Relaxed structures: PbAgOF

In PbAgOF, every Pb atom was replaced by Ca or Sr. Each began in the structure of PbAgOF, and the atoms and the lattice relaxed within its symmetry.

CaAgOF (P4/nmm), held on the lattice of PbAgOF, relaxed in PBE (VASP):
{"group": "P4/nmm", "origin": 2, "cell": {"a": 3.848, "c": 8.66}, "sites": [["Ag", "2b", 0.25, 0.75, 0.5], ["Ca", "2c", 0.25, 0.25, 0.8395], ["F", "2a", 0.25, 0.75, 0], ["O", "2c", 0.25, 0.25, 0.3]]}
